Relaxed structures from a DFT study of Ir on Zn's site in ZnInGaO4 (R3m)

They can include metastable forms and reference structures, such as a clean host or a free molecule. Learned potentials proposed many of the starting structures, and made any amorphous part.

A periodic cell (Ga9In9IrO36Zn8, net moment 1 μB), relaxed in DD-RSH-CAM:
63
Lattice="-4.966 -8.6013 0 4.966 -8.6013 0 -1.6553 -4.7785 8.5883" pbc="T T T"
Zn 0.015 -11.497 0.032
Ir 4.65 -8.436 0.167
O 0.14 -15.144 0.581
O -1.628 -12.494 0.585
O 1.689 -12.462 0.586
O 3.239 -9.781 0.58
O 0.057 -9.575 0.585
O -1.605 -6.715 0.596
O 1.648 -6.704 0.59
O 0.03 -3.883 0.596
O -3.019 -9.745 0.665
O -0.069 -17.18 2.234
O -1.632 -14.374 2.523
Ga -1.644 -12.462 2.526
Ga 1.673 -12.453 2.547
O 0.016 -11.497 2.508
Ga -3.244 -9.614 2.49
Ga 0.022 -9.577 2.526
O 1.684 -8.63 2.521
Ga 0.037 -15.253 2.564
O 1.704 -14.35 2.582
O -3.313 -11.551 2.61
O 3.331 -11.531 2.583
Ga 3.281 -9.635 2.563
O -1.601 -8.586 2.61
Ga -1.616 -6.699 2.567
Ga 1.676 -6.72 2.552
O 0.028 -5.769 2.562
Ga 0.011 -3.88 2.567
O -3.36 -9.547 4.406
O -1.618 -18.164 4.471
O -3.301 -15.316 4.504
O 0.008 -15.348 4.472
O -4.997 -12.479 4.54
O -1.633 -12.46 4.482
O 1.647 -12.438 4.5
O 0.027 -9.586 4.482
O -1.64 -6.663 4.541
In -3.308 -11.491 5.482
In 0.001 -11.488 5.543
In -1.65 -8.62 5.482
In 0.002 -17.222 5.572
In -1.66 -14.362 5.553
In 1.638 -14.349 5.558
In 3.299 -11.473 5.557
In 1.66 -8.61 5.553
In -0.007 -5.748 5.637
O -1.648 -16.269 6.613
O -3.304 -13.383 6.597
O -0.019 -13.407 6.589
O -4.935 -10.527 6.568
O -1.674 -10.519 6.558
O 1.654 -10.508 6.587
O -3.298 -7.691 6.568
O -0.009 -7.676 6.597
O -1.769 -4.73 6.687
Zn -4.835 -10.507 8.536
Zn -3.266 -7.79 8.535
Zn -3.253 -13.404 8.587
Zn 0.048 -13.384 8.577
Zn 1.667 -10.581 8.575
Zn -1.626 -10.549 8.563
Zn 0.033 -7.712 8.587

A periodic cell (Ga9In9IrO36Zn8, charge -1), relaxed in DD-RSH-CAM:
63
Lattice="-4.966 -8.6013 0 4.966 -8.6013 0 -1.6553 -4.7785 8.5883" pbc="T T T"
Zn 0.012 -11.476 0.005
Ir 4.527 -8.348 0.172
O -1.636 -12.489 0.545
O 0.065 -9.542 0.545
O 0.217 -15.044 0.59
O 1.685 -12.442 0.566
O 3.206 -9.87 0.591
O -3.061 -9.701 0.615
O -1.607 -6.682 0.574
O 1.592 -6.654 0.591
O 0.017 -3.869 0.574
O -0.104 -17.142 2.235
Ga -3.286 -9.571 2.437
Ga 0.03 -15.216 2.503
O -1.653 -14.338 2.519
Ga -1.66 -12.436 2.481
Ga 1.663 -12.429 2.518
O 0.001 -11.469 2.47
Ga 3.261 -9.62 2.503
Ga 0.009 -9.547 2.48
O 1.659 -8.601 2.519
Ga -1.628 -6.668 2.546
Ga 1.658 -6.691 2.528
Ga -0.005 -3.857 2.546
O 1.713 -14.313 2.612
O -3.33 -11.519 2.557
O 3.32 -11.53 2.613
O -1.621 -8.559 2.558
O 0.007 -5.738 2.559
O -1.644 -18.142 4.437
O -0.009 -15.31 4.437
O -1.657 -12.42 4.447
O -0.005 -9.558 4.447
O -3.375 -9.52 4.359
O -3.324 -15.284 4.489
O -4.996 -12.454 4.523
O 1.606 -12.397 4.476
O -1.645 -6.649 4.522
In -3.325 -11.464 5.449
In -1.666 -8.591 5.449
In -0.022 -17.19 5.509
In -1.682 -14.333 5.521
In 1.622 -14.315 5.528
In -0.02 -11.456 5.52
In 3.276 -11.449 5.529
In 1.639 -8.579 5.52
In -0.041 -5.712 5.65
O -4.941 -10.487 6.521
O -1.701 -10.486 6.528
O -3.32 -7.68 6.521
O -1.659 -16.245 6.581
O -3.317 -13.351 6.579
O -0.052 -13.379 6.55
O 1.629 -10.467 6.55
O -0.027 -7.654 6.58
O -1.802 -4.693 6.63
Zn -4.821 -10.478 8.484
Zn -1.641 -10.521 8.536
Zn -3.269 -7.791 8.484
Zn -3.261 -13.376 8.573
Zn 0.146 -13.34 8.558
Zn 1.692 -10.658 8.558
Zn 0.021 -7.69 8.574

A periodic cell (Ga9In9IrO36Zn8, net moment 1 μB), relaxed in DD-RSH-CAM:
63
Lattice="-4.966 -8.6013 0 4.966 -8.6013 0 -1.6553 -4.7785 8.5883" pbc="T T T"
Ir 4.727 -8.445 0.17
O 1.689 -6.711 0.549
O 0.136 -15.05 0.568
O -1.663 -12.413 0.559
O 1.669 -12.431 0.568
O 3.195 -9.797 0.568
O -3.248 -9.607 0.59
O -0.012 -9.558 0.557
O -1.615 -6.687 0.564
O 0.017 -3.87 0.566
O -0.097 -17.137 2.244
Ga 0.027 -15.2 2.527
O -1.652 -14.325 2.493
Ga -1.66 -12.417 2.507
Ga 1.667 -12.43 2.523
O -3.325 -11.489 2.536
O 0.006 -11.473 2.49
Ga -3.302 -9.564 2.48
Ga -0.008 -9.558 2.504
Ga 3.253 -9.625 2.521
O -1.648 -8.582 2.529
O 1.651 -8.612 2.487
Ga -1.625 -6.681 2.533
Ga 1.677 -6.703 2.524
O 0.032 -5.757 2.507
Ga 0.007 -3.859 2.534
O 1.709 -14.323 2.576
O 3.328 -11.522 2.58
O -1.639 -18.148 4.442
O 0 -15.306 4.447
O -3.369 -9.524 4.392
O -3.308 -15.294 4.475
O -4.98 -12.46 4.496
O -1.654 -12.423 4.459
O 1.629 -12.409 4.48
O -0.001 -9.558 4.455
O -1.634 -6.66 4.496
In -0.015 -17.192 5.53
In -1.669 -14.336 5.528
In 1.651 -14.321 5.533
In -3.322 -11.471 5.478
In -0.004 -11.466 5.532
In 3.298 -11.468 5.526
In -1.659 -8.591 5.477
In 1.649 -8.588 5.524
In -0.023 -5.721 5.605
O -4.949 -10.5 6.533
O -1.681 -10.498 6.539
O -3.311 -7.665 6.534
O -1.657 -16.246 6.581
O -3.318 -13.37 6.58
O -0.022 -13.392 6.571
O 1.654 -10.483 6.566
O -0.013 -7.646 6.578
O -1.745 -4.72 6.654
Zn -4.844 -10.471 8.503
Zn -1.612 -10.544 8.548
Zn -3.283 -7.774 8.504
Zn -3.289 -19.095 8.558
Zn -1.647 -16.253 8.584
Zn -3.322 -13.374 8.57
Zn 0.008 -13.415 8.564
Zn -0.014 -7.651 8.566

A periodic cell (Ga9In9IrO36Zn8, charge +2, net moment 1 μB), relaxed in HSE06:
63
Lattice="-4.966 -8.6013 0 4.966 -8.6013 0 -1.6553 -4.7785 8.5883" pbc="T T T"
Ir 4.863 -8.649 0.193
O 0.114 -15.352 0.514
O 3.232 -9.615 0.478
O -3.325 -9.419 0.522
O 1.673 -6.695 0.546
O -1.653 -12.407 0.553
O 1.631 -12.438 0.566
O -0.033 -9.556 0.562
O -1.604 -6.665 0.574
O 0.012 -3.81 0.559
O -0.064 -17.237 2.245
O -1.613 -14.345 2.422
O 1.661 -14.344 2.502
Ga -1.645 -12.415 2.517
Ga 1.651 -12.433 2.544
O 0.012 -11.466 2.526
O 3.302 -11.47 2.472
O -3.309 -11.431 2.451
Ga -0.007 -9.558 2.535
O -1.66 -8.591 2.517
O 1.657 -8.616 2.463
Ga -1.628 -6.673 2.544
Ga 1.671 -6.693 2.52
O 0.028 -5.724 2.522
Ga 0.002 -3.819 2.537
Ga 0.019 -15.257 2.587
Ga -3.275 -9.555 2.597
Ga 3.23 -9.607 2.623
O -1.675 -12.432 4.448
O -1.634 -18.153 4.498
O -0.001 -15.351 4.466
O -3.29 -15.302 4.458
O -4.998 -12.42 4.494
O 1.687 -12.442 4.502
O -3.364 -9.525 4.474
O 0.008 -9.541 4.48
O -1.654 -6.655 4.501
In -1.669 -14.34 5.528
In -3.314 -11.468 5.532
In -0.003 -11.466 5.517
In -1.651 -8.589 5.542
In 0.013 -5.736 5.539
In -0.016 -17.207 5.623
In 1.637 -14.349 5.558
In 3.306 -11.471 5.593
In 1.65 -8.591 5.567
O -1.667 -16.234 6.606
O -3.32 -13.373 6.583
O -0.026 -13.383 6.567
O -4.96 -10.527 6.61
O -1.663 -10.505 6.574
O 1.655 -10.512 6.609
O -3.31 -7.654 6.601
O -0.003 -7.621 6.61
O -1.701 -4.801 6.759
Zn -3.241 -13.301 8.531
Zn -0.115 -13.342 8.523
Zn -3.327 -7.77 8.55
Zn -1.655 -16.236 8.574
Zn -4.857 -10.484 8.559
Zn -1.618 -10.492 8.553
Zn 1.63 -10.477 8.571
Zn 0.005 -7.67 8.567
